Computed properties of KPH (P1)

This crystal was derived from CsPH (P1) by replacing Cs by K. Relaxed with PBEsol (VASP) in place of PBEsol (GPAW), this cell has proportions that differ by 3%, so its geometry is uncertain.

Method
HSE06: hybrid DFT (VASP), gave the structure
r2SCAN: meta-GGA DFT (VASP), relaxed for itself
SCAN: meta-GGA DFT (VASP), relaxed for itself

Computing times, on virtual CPUs of a shared Intel Xeon server
Method | k-points | One run
HSE06 (VASP) | 3×2×2 | 70 s on 1 CPU
r2SCAN (VASP) | 6×5×4 | 3.1 min on 1 CPU
SCAN (VASP) | 6×5×4 | 4.3 min on 1 CPU
One run is the wall time to compute the 6-atom cell from scratch, at fixed geometry with those k-points, plus any analysis of its bands, orbitals and charges, which differs between methods. Semilocal runs correct the energies, forces and stresses of HSE06 (VASP) for a coarse k-mesh, and a single run's time leaves them out.

The formation energy's elemental references include orthorhombic P. The HSE06 k-mesh is coarse, which can put its gap about 0.1 eV off.

Properties
Property | HSE06 | r2SCAN | SCAN
Band gap (eV) | 2.77 | 2.20 | 2.19
Formation energy (eV/atom) | −0.357 | −0.403 | −0.405
Volume per atom (Å³) | 25.97 | 25.35 | 25.09
Bulk modulus (GPa) | 12 | 13 | n/a
Harmonic-mean electron mass (m_e) | n/a | 0.518 | 0.514

In HSE06 the gap is indirect; the valence edge is mainly P p. In VASP, PBEsol gives a volume per atom of 24.43 Å³ (while in GPAW it gives 23.92 Å³). Local-orbital PBEsol in the program SIESTA has no result, as its relaxation didn't settle in 14 steps. The hybrid RS-DDH in the program VASP has no result, as it needs a permittivity, and no sound one was reached.

Stability
At 0 K, PBEsol in the program GPAW finds no imaginary vibration at the zone centre.

Structure
data_KPH
_symmetry_space_group_name_H-M 'P1'
_symmetry_Int_Tables_number 1
_cell_length_a 5.088
_cell_length_b 6
_cell_length_c 6.091
_cell_angle_alpha 90.93
_cell_angle_beta 111.45
_cell_angle_gamma 113.53
loop_
_atom_site_label
_atom_site_fract_x
_atom_site_fract_y
_atom_site_fract_z
H1 0.6042 0.7647 0.5579
H2 0.523 0.5195 0.0069
P1 0.6052 0.8962 0.3626
P2 0.3076 0.5954 0.0512
K1 0.993 0.9919 0.0153
K2 0.9651 0.5193 0.4573